Relaxed structures: Mn3Ge

Films of Mn3Ge with (311) faces were cut to different thicknesses. Each has the bulk's composition, and bare surfaces. The in-plane lattice was held at the bulk's, and all atoms relaxed.

The (311) surface of Mn3Ge (Pm-3m), 4.3 Å film, spin-polarized, relaxed in PBEsol (doubtful):
16
Lattice="5.0807 0 0 -2.5403 8.4253 0 0 0 16.2496" pbc="T T F"
Ge 0 6.415 6.395
Mn 1.267 1.712 6.604
Mn 3.814 1.712 6.604
Mn 2.54 6.292 6.757
Mn 0 3.914 7.213
Ge 2.54 3.715 7.385
Mn -1.192 8.164 7.622
Mn 1.192 8.164 7.622
Mn -1.192 5.623 8.628
Mn 1.192 5.623 8.628
Ge 0 1.647 8.865
Mn 2.54 1.447 9.037
Mn 2.54 7.495 9.493
Mn 1.274 3.65 9.646
Mn 3.807 3.65 9.646
Ge 0 7.372 9.854

The (311) surface of Mn3Ge (Pm-3m), 4.3 Å film, spin-polarized, relaxed in r2SCAN (doubtful):
16
Lattice="5.3503 0 0 -2.6751 8.8725 0 0 0 16.2496" pbc="T T F"
Mn 2.675 6.792 6.083
Ge 0 6.995 6.3
Mn 0 4.419 6.708
Mn 1.322 2.052 6.949
Mn 4.028 2.052 6.949
Ge 2.675 4.258 6.964
Mn -1.358 8.494 7.837
Mn 1.358 8.494 7.837
Mn -1.358 6.024 8.412
Mn 1.358 6.024 8.412
Ge 0 1.389 9.286
Mn 1.353 3.594 9.301
Mn 3.997 3.594 9.301
Mn 2.675 1.228 9.542
Ge 0 7.524 9.95
Mn 2.675 7.726 10.167

The (311) surface of Mn3Ge (Pm-3m), 5.4 Å film, spin-polarized, relaxed in PBEsol (doubtful):
20
Lattice="5.0807 0 0 -2.5403 8.4253 0 0 0 17.3328" pbc="T T F"
Mn 1.266 1.775 6.508
Mn 3.814 1.775 6.508
Ge 0 6.236 6.509
Mn 2.54 6.262 6.629
Ge 2.54 3.831 7.412
Mn 0 3.9 7.543
Mn -1.241 8.063 7.645
Mn 1.241 8.063 7.645
Ge 0 1.532 8.666
Mn 2.54 1.532 8.666
Mn -1.27 5.745 8.666
Mn 1.27 5.745 8.666
Mn 1.299 3.426 9.687
Mn 3.781 3.426 9.687
Mn 2.54 7.589 9.79
Ge 0 7.658 9.921
Mn 0 5.227 10.704
Mn 1.266 1.289 10.825
Mn 3.814 1.289 10.825
Ge 2.54 5.253 10.824

The (311) surface of Mn3Ge (Pm-3m), 5.4 Å film, spin-polarized, relaxed in r2SCAN (doubtful):
20
Lattice="5.3503 0 0 -2.6751 8.8725 0 0 0 17.3328" pbc="T T F"
Mn 2.675 6.443 6.231
Mn 1.315 1.88 6.336
Mn 4.035 1.88 6.336
Ge 0 6.716 6.419
Mn 0 4.165 7.12
Ge 2.675 3.989 7.36
Mn -1.37 8.457 7.713
Mn 1.37 8.457 7.713
Ge 0 1.613 8.666
Mn 2.675 1.613 8.666
Mn -1.338 6.049 8.666
Mn 1.338 6.049 8.666
Mn 1.305 3.642 9.62
Mn 4.046 3.642 9.62
Ge 0 8.11 9.973
Mn 2.675 7.934 10.213
Ge 2.675 5.383 10.914
Mn 1.315 1.347 10.997
Mn 4.035 1.347 10.997
Mn 0 5.656 11.102

The (311) surface of Mn3Ge (Pm-3m), 6.5 Å film, spin-polarized, relaxed in PBEsol (doubtful):
24
Lattice="5.0807 0 0 -2.5403 8.4253 0 0 0 18.416" pbc="T T F"
Mn 1.28 1.761 6.548
Mn 3.801 1.761 6.548
Ge 0 6.265 6.476
Mn 2.54 6.223 6.724
Mn 0 3.9 7.414
Ge 2.54 3.775 7.511
Mn -1.217 8.142 7.512
Mn 1.217 8.142 7.512
Ge 0 1.624 8.717
Mn -1.227 5.659 8.691
Mn 1.227 5.659 8.691
Mn 2.54 1.582 8.925
Mn 2.54 7.609 9.491
Mn 1.227 3.532 9.725
Mn 3.854 3.532 9.725
Ge 0 7.568 9.699
Mn 1.217 1.049 10.905
Mn 3.863 1.049 10.905
Ge 2.54 5.417 10.905
Mn 0 5.291 11.002
Mn 2.54 2.968 11.692
Ge 0 2.926 11.94
Mn -1.28 7.43 11.868
Mn 1.28 7.43 11.868

The (311) surface of Mn3Ge (Pm-3m), 6.5 Å film, spin-polarized, relaxed in r2SCAN (doubtful):
24
Lattice="5.3503 0 0 -2.6751 8.8725 0 0 0 18.416" pbc="T T F"
Mn 1.316 1.954 6.242
Mn 4.035 1.954 6.242
Mn 2.675 6.325 6.225
Ge 0 6.593 6.353
Mn 0 4.161 7.207
Ge 2.675 3.994 7.447
Mn -1.361 8.444 7.485
Mn 1.361 8.444 7.485
Ge 0 1.601 8.621
Mn 2.675 1.601 8.593
Mn -1.324 6.064 8.706
Mn 1.324 6.064 8.706
Mn 1.324 3.615 9.71
Mn 4.026 3.615 9.71
Ge 0 8.078 9.795
Mn 2.675 8.078 9.823
Mn 1.361 1.235 10.931
Mn 3.99 1.235 10.931
Ge 2.675 5.685 10.969
Mn 0 5.518 11.209
Ge 0 3.087 12.063
Mn 2.675 3.354 12.191
Mn -1.316 7.725 12.174
Mn 1.316 7.725 12.174
